Relaxed structures: GaAl5As3Sb3

In GaAl5As3Sb3, one As atom in 12 (next to 3 Al and 1 Ga) was replaced by Si or Se. All runs used one cell of 48 atoms, in which the atoms and the lattice relaxed.

Si substituting for As (next to 3 Al and 1 Ga) in GaAl5As3Sb3 (P3m1), 1 in 12, relaxed in r2SCAN (our DFT code):
{"group": "P3m1", "cell": {"a": 8.362, "c": 20.668}, "sites": [["Al", "1a", 0, 0, 0.8245], ["Al", "1b", "1/3", "2/3", 0.002], ["Al", "1b", "1/3", "2/3", 0.489], ["Al", "1c", "2/3", "1/3", 0.1814], ["Al", "1c", "2/3", "1/3", 0.6704], ["Al", "3d", 0.0003, 0.5001, 0.8246], ["Al", "3d", 0.1661, 0.3322, 0.6688], ["Al", "3d", 0.1673, 0.3346, 0.1809], ["Al", "3d", 0.3268, 0.1634, 0.4883], ["Al", "3d", 0.3334, 0.1667, 0.0026], ["As", "1c", "2/3", "1/3", 0.2996], ["As", "1c", "2/3", "1/3", 0.7894], ["As", "3d", 0.1663, 0.3325, 0.2986], ["As", "3d", 0.1667, 0.3334, 0.7883], ["As", "3d", 0.5007, 0.0014, 0.4556], ["Ga", "1a", 0, 0, 0.3407], ["Ga", "3d", 0.0024, 0.5012, 0.3363], ["Sb", "1a", 0, 0, 0.9539], ["Sb", "1b", "1/3", "2/3", 0.1299], ["Sb", "1b", "1/3", "2/3", 0.6194], ["Sb", "3d", 0.3333, 0.1667, 0.131], ["Sb", "3d", 0.3354, 0.1677, 0.6191], ["Sb", "3d", 0.5001, 0.0002, 0.9538], ["Si", "1a", 0, 0, 0.4559]]}

Si substituting for As (next to 3 Al and 1 Ga) in GaAl5As3Sb3 (P3m1), 1 in 12, relaxed in PBEsol (our DFT code):
{"group": "P3m1", "cell": {"a": 8.341, "c": 20.619}, "sites": [["Al", "1a", 0, 0, 0.8244], ["Al", "1b", "1/3", "2/3", 0.002], ["Al", "1b", "1/3", "2/3", 0.4889], ["Al", "1c", "2/3", "1/3", 0.1816], ["Al", "1c", "2/3", "1/3", 0.6705], ["Al", "3d", 0.0004, 0.5002, 0.8245], ["Al", "3d", 0.166, 0.332, 0.6687], ["Al", "3d", 0.1674, 0.3347, 0.1811], ["Al", "3d", 0.3267, 0.1634, 0.488], ["Al", "3d", 0.3334, 0.1667, 0.0027], ["As", "1c", "2/3", "1/3", 0.3001], ["As", "1c", "2/3", "1/3", 0.7896], ["As", "3d", 0.1661, 0.3322, 0.2991], ["As", "3d", 0.1667, 0.3333, 0.7883], ["As", "3d", 0.5008, 0.0016, 0.4558], ["Ga", "1a", 0, 0, 0.3407], ["Ga", "3d", 0.0025, 0.5012, 0.3363], ["Sb", "1a", 0, 0, 0.9537], ["Sb", "1b", "1/3", "2/3", 0.1298], ["Sb", "1b", "1/3", "2/3", 0.6192], ["Sb", "3d", 0.3333, 0.1667, 0.131], ["Sb", "3d", 0.3357, 0.1678, 0.6187], ["Sb", "3d", 0.5001, 0.0003, 0.9536], ["Si", "1a", 0, 0, 0.4561]]}

Si substituting for As (next to 3 Al and 1 Ga) in GaAl5As3Sb3 (P3m1), 1 in 12, relaxed in HSE06 (our DFT code):
{"group": "P3m1", "cell": {"a": 8.359, "c": 20.677}, "sites": [["Al", "1a", 0, 0, 0.8247], ["Al", "1b", "1/3", "2/3", 0.0019], ["Al", "1b", "1/3", "2/3", 0.4895], ["Al", "1c", "2/3", "1/3", 0.1809], ["Al", "1c", "2/3", "1/3", 0.6705], ["Al", "3d", 0.0003, 0.5002, 0.8248], ["Al", "3d", 0.1661, 0.3322, 0.6689], ["Al", "3d", 0.1672, 0.3345, 0.1804], ["Al", "3d", 0.3267, 0.1633, 0.4888], ["Al", "3d", 0.3334, 0.1667, 0.0025], ["As", "1c", "2/3", "1/3", 0.2992], ["As", "1c", "2/3", "1/3", 0.7895], ["As", "3d", 0.1663, 0.3326, 0.2982], ["As", "3d", 0.1667, 0.3333, 0.7884], ["As", "3d", 0.5007, 0.0015, 0.4558], ["Ga", "1a", 0, 0, 0.3405], ["Ga", "3d", 0.0022, 0.5011, 0.3363], ["Sb", "1a", 0, 0, 0.9539], ["Sb", "1b", "1/3", "2/3", 0.1297], ["Sb", "1b", "1/3", "2/3", 0.6197], ["Sb", "3d", 0.3334, 0.1667, 0.1308], ["Sb", "3d", 0.3354, 0.1677, 0.6194], ["Sb", "3d", 0.5001, 0.0002, 0.9538], ["Si", "1a", 0, 0, 0.456]]}

Se substituting for As (next to 3 Al and 1 Ga) in GaAl5As3Sb3 (P3m1), 1 in 12, relaxed in r2SCAN (our DFT code):
{"group": "P3m1", "cell": {"a": 8.42, "c": 20.517}, "sites": [["Al", "1a", 0, 0, 0.8241], ["Al", "1b", "1/3", "2/3", 0.0015], ["Al", "1b", "1/3", "2/3", 0.4909], ["Al", "1c", "2/3", "1/3", 0.1791], ["Al", "1c", "2/3", "1/3", 0.6687], ["Al", "3d", 0.0003, 0.5002, 0.8247], ["Al", "3d", 0.1669, 0.3339, 0.179], ["Al", "3d", 0.1674, 0.3347, 0.6691], ["Al", "3d", 0.333, 0.1665, 0.002], ["Al", "3d", 0.3462, 0.1731, 0.4926], ["As", "1c", "2/3", "1/3", 0.299], ["As", "1c", "2/3", "1/3", 0.7887], ["As", "3d", 0.0015, 0.5007, 0.4549], ["As", "3d", 0.1668, 0.3336, 0.7889], ["As", "3d", 0.1689, 0.3377, 0.2992], ["Ga", "1a", 0, 0, 0.3279], ["Ga", "3d", 0.5004, 0.0008, 0.3343], ["Sb", "1a", 0, 0, 0.9542], ["Sb", "1b", "1/3", "2/3", 0.1314], ["Sb", "1b", "1/3", "2/3", 0.6206], ["Sb", "3d", 0.3322, 0.1661, 0.6215], ["Sb", "3d", 0.3332, 0.1666, 0.1318], ["Sb", "3d", 0.5002, 0.0005, 0.9546], ["Se", "1a", 0, 0, 0.4562]]}

Se substituting for As (next to 3 Al and 1 Ga) in GaAl5As3Sb3 (P3m1), 1 in 12, relaxed in PBEsol (our DFT code):
{"group": "P3m1", "cell": {"a": 8.399, "c": 20.46}, "sites": [["Al", "1a", 0, 0, 0.8239], ["Al", "1b", "1/3", "2/3", 0.0017], ["Al", "1b", "1/3", "2/3", 0.4909], ["Al", "1c", "2/3", "1/3", 0.1788], ["Al", "1c", "2/3", "1/3", 0.6684], ["Al", "3d", 0, 0.5, 0.8245], ["Al", "3d", 0.1667, 0.3333, 0.1791], ["Al", "3d", 0.1675, 0.335, 0.6693], ["Al", "3d", 0.3329, 0.1664, 0.0018], ["Al", "3d", 0.3455, 0.1727, 0.4925], ["As", "1c", "2/3", "1/3", 0.2989], ["As", "1c", "2/3", "1/3", 0.7887], ["As", "3d", 0.0019, 0.5009, 0.4549], ["As", "3d", 0.1668, 0.3336, 0.7892], ["As", "3d", 0.1684, 0.3369, 0.2996], ["Ga", "1a", 0, 0, 0.3285], ["Ga", "3d", 0.5007, 0.0013, 0.3343], ["Sb", "1a", 0, 0, 0.954], ["Sb", "1b", "1/3", "2/3", 0.1317], ["Sb", "1b", "1/3", "2/3", 0.6205], ["Sb", "3d", 0.3317, 0.1659, 0.6214], ["Sb", "3d", 0.3332, 0.1666, 0.1316], ["Sb", "3d", 0.5002, 0.0004, 0.9544], ["Se", "1a", 0, 0, 0.456]]}

Se substituting for As (next to 3 Al and 1 Ga) in GaAl5As3Sb3 (P3m1), 1 in 12, relaxed in HSE06 (VASP):
{"group": "P3m1", "cell": {"a": 8.417, "c": 20.48}, "sites": [["Al", "1a", 0, 0, 0.8243], ["Al", "1b", "1/3", "2/3", 0.0024], ["Al", "1b", "1/3", "2/3", 0.4914], ["Al", "1c", "2/3", "1/3", 0.1789], ["Al", "1c", "2/3", "1/3", 0.6679], ["Al", "3d", 0, 0.5, 0.8246], ["Al", "3d", 0.1664, 0.3327, 0.1795], ["Al", "3d", 0.1668, 0.3336, 0.6687], ["Al", "3d", 0.3331, 0.1666, 0.002], ["Al", "3d", 0.3445, 0.1723, 0.4914], ["As", "1c", "2/3", "1/3", 0.2989], ["As", "1c", "2/3", "1/3", 0.7884], ["As", "3d", 0.0005, 0.5003, 0.4555], ["As", "3d", 0.1667, 0.3334, 0.7888], ["As", "3d", 0.1674, 0.3348, 0.2998], ["Ga", "1a", 0, 0, 0.3273], ["Ga", "3d", 0.5004, 0.0007, 0.3347], ["Sb", "1a", 0, 0, 0.9544], ["Sb", "1b", "1/3", "2/3", 0.1324], ["Sb", "1b", "1/3", "2/3", 0.6212], ["Sb", "3d", 0.0001, 0.5001, 0.9548], ["Sb", "3d", 0.3323, 0.1662, 0.6208], ["Sb", "3d", 0.3331, 0.1665, 0.1318], ["Se", "1a", 0, 0, 0.4555]]}
